Relaxed structures: CaCuF5

In CaCuF5, one Ca atom in 4 was replaced by Na, La or Eu. All runs used one cell of 28 atoms, in which the atoms and the lattice relaxed.

CaCuF5 (P-1), spin-polarized, not the ground state, relaxed in PBEsol (our DFT code):
{"group": "P-1", "cell": {"a": 5.437, "b": 5.461, "c": 7.655, "alpha": 110.69, "beta": 96.34, "gamma": 109.46}, "sites": [["Ca", "2i", 0.4526, 0.2049, 0.7528], ["Cu", "1a", 0, 0, 0], ["Cu", "1g", 0, 0.5, 0.5], ["F", "2i", 0.0706, 0.8252, 0.7584], ["F", "2i", 0.2124, 0.3757, 0.6107], ["F", "2i", 0.2555, 0.9183, 0.1213], ["F", "2i", 0.2819, 0.3394, 0.0232], ["F", "2i", 0.3033, 0.767, 0.4757]]}

CaCuF5 (P-1), spin-polarized, not the ground state, relaxed in r2SCAN (our DFT code) (doubtful):
{"group": "P-1", "cell": {"a": 5.482, "b": 5.482, "c": 7.469, "alpha": 70.02, "beta": 69.94, "gamma": 71.47}, "sites": [["Ca", "2i", 0.4544, 0.5457, 0.2501], ["Cu", "1a", 0, 0, 0], ["Cu", "1b", 0, 0, 0.5], ["F", "2i", 0.0834, 0.927, 0.2472], ["F", "2i", 0.2128, 0.2437, 0.3872], ["F", "2i", 0.2555, 0.1994, 0.8768], ["F", "2i", 0.273, 0.6898, 0.9748], ["F", "2i", 0.2991, 0.716, 0.5311]]}

CaCuF5 (P-1), spin-polarized, not the ground state, relaxed in AM05 (SIESTA) (doubtful):
{"group": "P-1", "cell": {"a": 5.298, "b": 5.322, "c": 7.625, "alpha": 110.03, "beta": 97.35, "gamma": 108.73}, "sites": [["Ca", "2i", 0.4572, 0.7043, 0.2435], ["Cu", "1a", 0, 0, 0], ["Cu", "1g", 0, 0.5, 0.5], ["F", "2i", 0.0327, 0.335, 0.2231], ["F", "2i", 0.1226, 0.8495, 0.1588], ["F", "2i", 0.1889, 0.3001, 0.5638], ["F", "2i", 0.3366, 0.8046, 0.5419], ["F", "2i", 0.3815, 0.2479, 0.0142]]}

Na substituting for Ca in CaCuF5 (P-1), 1 in 4, spin-polarized, not the ground state, relaxed in PBEsol (our DFT code) (doubtful: the cells may differ in a second way, such as a distortion that only some of them made, so their differences needn't come from the stated change):
28
Lattice="3.5776 4.9348 0.0637 2.8113 -2.1299 -6.9071 -4.5043 2.914 -6.6553" pbc="T T T"
Cu 1.879 5.713 -13.48
F 1.376 5.688 -11.672
F 0.716 2.501 -10.804
F -0.604 5.363 -9.909
F -1.96 1.122 -9.014
F 2.033 2.421 -8.51
Na 3.348 4.526 -8.486
Ca -2.261 4.59 -8.249
F -0.281 3.611 -7.794
F 4.613 3.132 -7.158
F 3.393 -0.298 -6.851
F 0.071 1.325 -6.855
Cu 0.956 2.87 -6.782
F 1.801 4.436 -6.638
F -1.473 5.993 -6.613
F -2.723 2.522 -6.278
F 2.171 2.133 -5.737
Ca 4.147 1.161 -5.251
Ca -1.442 1.174 -5.041
F -0.187 3.225 -5.036
F 3.804 4.645 -4.458
F 0.402 5.513 -3.709
F 2.474 0.385 -3.58
Cu 1.4 -1.051 -3.44
Cu -0.477 3.907 -3.312
F -1.324 2.263 -3.012
F 1.151 3.183 -2.754
F 0.511 0.039 -1.787

Na substituting for Ca in CaCuF5 (P-1), 1 in 4, spin-polarized, not the ground state, relaxed in r2SCAN (our DFT code) (doubtful: the cells may be in different spin or electronic states, so their differences needn't come from the stated change):
28
Lattice="3.6063 4.9029 0.1069 2.8136 -2.1634 -6.7868 -4.5268 2.825 -6.5054" pbc="T T T"
F 1.451 5.519 -11.351
F 0.703 2.384 -10.545
Cu -3.12 1.751 -9.884
F 1.572 5.903 -8.653
F 2.091 2.326 -8.267
Na 3.369 4.412 -8.275
Ca -2.27 4.441 -8.024
F -0.201 3.546 -7.691
F 4.59 2.998 -6.914
F 0.061 1.268 -6.759
F 3.329 -0.325 -6.723
Cu 6.407 2.739 -6.668
Cu 0.962 2.787 -6.628
F 1.824 4.324 -6.439
F -1.409 5.875 -6.436
F -2.697 2.517 -6.224
F 2.098 2.033 -5.531
Ca 4.162 1.149 -5.158
F -0.22 3.183 -4.957
Ca -1.464 1.13 -4.928
F 0.293 -0.304 -4.503
F 0.369 5.466 -3.614
F 2.514 0.323 -3.492
F 3.899 2.437 -3.172
Cu -0.474 3.85 -3.209
F -1.297 2.201 -2.892
F 1.176 3.148 -2.695
F 0.441 0.056 -1.806

La substituting for Ca in CaCuF5 (P-1), 1 in 4, spin-polarized, not the ground state, relaxed in PBEsol (our DFT code) (doubtful: the cells may be in different spin or electronic states, so their differences needn't come from the stated change):
28
Lattice="3.6909 5.2203 -0.0389 2.7087 -1.9667 -6.9431 -4.6364 3.2225 -6.9698" pbc="T T T"
F 0.98 3.354 -11.253
F -2.095 3.736 -10.667
F 0.952 0.814 -10.3
F 1.734 6.491 -9.675
F -3.681 3.118 -8.708
F 1.794 3.093 -8.718
La 3.202 5.072 -8.727
F -0.588 4.011 -7.8
F 5.027 4.14 -7.797
F -1.889 6.808 -7.178
F -0.022 1.528 -7.083
Cu -4.585 3.206 -6.945
Cu 0.858 3.234 -6.943
F 3.701 -0.331 -6.756
F 1.742 4.94 -6.81
F 2.366 2.465 -6.184
F -3.19 2.324 -6.123
Ca -1.457 1.378 -5.222
Ca 4.053 1.385 -5.23
F -0.081 3.312 -5.233
F 5.461 3.378 -5.245
F -0.006 0.046 -4.309
F 0.816 5.62 -3.708
Cu 1.323 -0.942 -3.497
Cu -0.47 4.198 -3.537
F 3.844 2.786 -3.304
F 0.776 3.137 -2.669
Ca 2.358 1.885 -1.753

La substituting for Ca in CaCuF5 (P-1), 1 in 4, spin-polarized, not the ground state, relaxed in r2SCAN (our DFT code):
28
Lattice="3.6969 5.227 -0.0385 2.7096 -1.9669 -6.9181 -4.6535 3.2331 -6.9537" pbc="T T T"
F 0.993 3.383 -11.215
F 0.932 0.839 -10.279
F 1.727 6.525 -9.648
F -3.69 3.136 -8.685
F 1.771 3.077 -8.691
Ca -2.29 5.124 -8.7
La 3.193 5.074 -8.699
F -0.605 3.996 -7.782
F 5.053 4.157 -7.776
F -1.887 6.84 -7.177
F -0.009 1.53 -7.051
Cu -4.596 3.222 -6.928
Cu 0.848 3.236 -6.921
F 1.703 4.946 -6.786
F 3.701 -0.337 -6.714
F 2.371 2.493 -6.165
F -3.212 2.337 -6.102
Ca -1.469 1.379 -5.207
Ca 4.061 1.394 -5.211
F -0.085 3.327 -5.219
F 5.466 3.389 -5.228
F 0.001 0.048 -4.297
F 2.54 0.507 -3.699
F 0.823 5.592 -3.701
Cu 1.326 -0.935 -3.485
Cu -0.481 4.2 -3.53
F 3.858 2.811 -3.278
F 0.748 3.121 -2.658

La substituting for Ca in CaCuF5 (P-1), 1 in 4, spin-polarized, not the ground state, relaxed in HSE06 (our DFT code) (doubtful):
28
Lattice="3.7174 5.2582 -0.0396 2.7088 -1.9663 -6.9536 -4.6558 3.2369 -6.9922" pbc="T T T"
F 0.968 3.363 -11.267
F -2.118 3.736 -10.69
F 0.973 0.835 -10.311
F 1.737 6.541 -9.708
F -3.709 3.12 -8.732
F 1.799 3.112 -8.736
La 3.221 5.12 -8.748
F -0.562 4.071 -7.817
F 5.06 4.189 -7.802
F -1.88 6.879 -7.205
F -0.045 1.578 -7.119
Cu -4.603 3.222 -6.967
Cu 0.861 3.256 -6.961
F 3.702 -0.347 -6.763
F 1.773 4.937 -6.815
F -3.215 2.334 -6.153
F 2.345 2.451 -6.202
F 5.497 3.431 -5.254
Ca -1.475 1.375 -5.236
Ca 4.055 1.388 -5.238
F -0.07 3.359 -5.249
F 0.004 0.055 -4.309
F 0.797 5.65 -3.724
Cu 1.323 -0.94 -3.502
Cu -0.47 4.222 -3.547
F 3.875 2.842 -3.315
F 0.791 3.177 -2.687
Ca 2.382 1.92 -1.756

Eu substituting for Ca in CaCuF5 (P-1), 1 in 4, spin-polarized, not the ground state, relaxed in PBEsol (our DFT code) (doubtful: the cells may be in different spin or electronic states, so their differences needn't come from the stated change):
28
Lattice="3.6647 5.1848 -0.0392 2.692 -1.9544 -6.9204 -4.595 3.1953 -6.9401" pbc="T T T"
F 0.81 6.518 -12.166
F 0.967 3.307 -11.224
F -2.026 3.628 -10.591
F 0.961 0.817 -10.196
F 1.706 6.327 -9.611
F 1.855 3.16 -8.686
Eu 3.217 5.077 -8.697
F -0.556 4.021 -7.773
F 4.894 4.056 -7.788
F -0.011 1.527 -7.126
F -1.868 6.722 -7.142
Cu -0.924 8.356 -6.969
Cu 0.883 3.232 -6.935
F 3.594 -0.315 -6.765
F 1.815 4.92 -6.817
F -3.166 2.34 -6.111
F 2.338 2.423 -6.143
Ca -1.428 1.386 -5.203
Ca 4.014 1.357 -5.213
F -0.069 3.3 -5.215
F 0.035 0.055 -4.285
F 0.808 5.657 -3.662
Cu -0.448 4.199 -3.505
Cu 4.985 4.205 -3.509
F 3.781 2.757 -3.302
F 0.806 3.144 -2.661
F 0.934 -0.119 -1.733
Ca 2.325 1.849 -1.747

Eu substituting for Ca in CaCuF5 (P-1), 1 in 4, spin-polarized, not the ground state, relaxed in r2SCAN (our DFT code):
28
Lattice="3.6877 5.1947 -0.0352 2.6799 -1.9426 -6.8693 -4.6341 3.2034 -6.9198" pbc="T T T"
F 0.935 3.325 -11.145
F -2.081 3.646 -10.562
F 0.951 0.836 -10.123
F 1.695 6.365 -9.566
Ca -2.295 5.064 -8.651
F -3.697 3.084 -8.636
F 1.837 3.142 -8.627
Eu 3.199 5.084 -8.643
F -0.586 3.988 -7.753
F 4.917 4.084 -7.745
F 0.009 1.522 -7.072
F -1.866 6.746 -7.122
Cu 0.866 3.238 -6.897
Cu -0.933 8.379 -6.942
F 1.755 4.943 -6.791
F 3.581 -0.299 -6.705
F -3.196 2.363 -6.075
F 2.342 2.479 -6.093
Ca -1.455 1.39 -5.183
Ca 4.017 1.374 -5.171
F -0.085 3.325 -5.196
F 5.416 3.357 -5.188
F 0.016 0.064 -4.258
F 0.785 5.651 -3.668
Cu -0.46 4.199 -3.494
Cu 4.999 4.229 -3.482
F 3.804 2.785 -3.26
F 0.808 3.152 -2.66

Eu substituting for Ca in CaCuF5 (P-1), 1 in 4, spin-polarized, not the ground state, relaxed in HSE06 (our DFT code) (doubtful):
28
Lattice="3.7037 5.2246 -0.0372 2.6861 -1.9476 -6.9036 -4.6343 3.2103 -6.9498" pbc="T T T"
F 0.933 3.317 -11.191
F -2.087 3.66 -10.6
F 0.973 0.833 -10.157
F 1.725 6.406 -9.618
F -3.707 3.079 -8.676
F 1.853 3.165 -8.672
Ca -2.274 5.102 -8.692
Eu 3.221 5.115 -8.686
F -0.551 4.054 -7.774
F 4.947 4.138 -7.771
F -1.872 6.801 -7.154
F -0.025 1.557 -7.136
Cu -0.915 8.417 -6.975
Cu 0.875 3.25 -6.932
F 1.815 4.931 -6.818
F 3.613 -0.321 -6.74
F -3.205 2.343 -6.119
F 2.323 2.439 -6.135
Ca -1.461 1.381 -5.205
Ca 4.021 1.371 -5.197
F -0.074 3.345 -5.217
F 5.451 3.397 -5.215
F 0.016 0.058 -4.272
F 0.772 5.689 -3.674
Cu -0.456 4.216 -3.507
Cu 5.02 4.258 -3.501
F 3.836 2.808 -3.288
F 0.827 3.186 -2.68
